Relaxed structures: InTe

In InTe, every Te atom was replaced by N, P or Se. Each began in the structure of InTe, and the atoms and the lattice relaxed within its symmetry.

InTe (Fm-3m), relaxed in PBE (VASP):
{"group": "Fm-3m", "cell": {"a": 6.285}, "sites": [["In", "4a", 0, 0, 0], ["Te", "4b", 0, 0, 0.5]]}

InTe (Fm-3m), relaxed in rVV10 (Quantum ESPRESSO):
{"group": "Fm-3m", "cell": {"a": 6.323}, "sites": [["In", "4a", 0, 0, 0], ["Te", "4b", 0, 0, 0.5]]}

InN (Fm-3m), relaxed in rVV10 (Quantum ESPRESSO):
{"group": "Fm-3m", "cell": {"a": 4.729}, "sites": [["In", "4a", 0, 0, 0], ["N", "4b", 0, 0, 0.5]]}

InP (Fm-3m), relaxed in PBE (VASP):
{"group": "Fm-3m", "cell": {"a": 5.539}, "sites": [["In", "4a", 0, 0, 0], ["P", "4b", 0, 0, 0.5]]}

InP (Fm-3m), relaxed in rVV10 (Quantum ESPRESSO):
{"group": "Fm-3m", "cell": {"a": 5.584}, "sites": [["In", "4a", 0, 0, 0], ["P", "4b", 0, 0, 0.5]]}

InSe (Fm-3m), relaxed in PBE (VASP):
{"group": "Fm-3m", "cell": {"a": 5.925}, "sites": [["In", "4a", 0, 0, 0], ["Se", "4b", 0, 0, 0.5]]}

InSe (Fm-3m), relaxed in rVV10 (Quantum ESPRESSO):
{"group": "Fm-3m", "cell": {"a": 5.956}, "sites": [["In", "4a", 0, 0, 0], ["Se", "4b", 0, 0, 0.5]]}

InSe (Fm-3m), held on the lattice of InTe, relaxed in PBE (VASP):
{"group": "Fm-3m", "cell": {"a": 6.285}, "sites": [["In", "4a", 0, 0, 0], ["Se", "4b", 0, 0, 0.5]]}

InSe (Fm-3m), held on the lattice of InTe, relaxed in rVV10 (Quantum ESPRESSO):
{"group": "Fm-3m", "cell": {"a": 6.324}, "sites": [["In", "4a", 0, 0, 0], ["Se", "4b", 0, 0, 0.5]]}

InSe (Fm-3m), held on the lattice of InTe, relaxed in r2SCAN (GPAW):
{"group": "Fm-3m", "cell": {"a": 6.222}, "sites": [["In", "4a", 0, 0, 0], ["Se", "4b", 0, 0, 0.5]]}
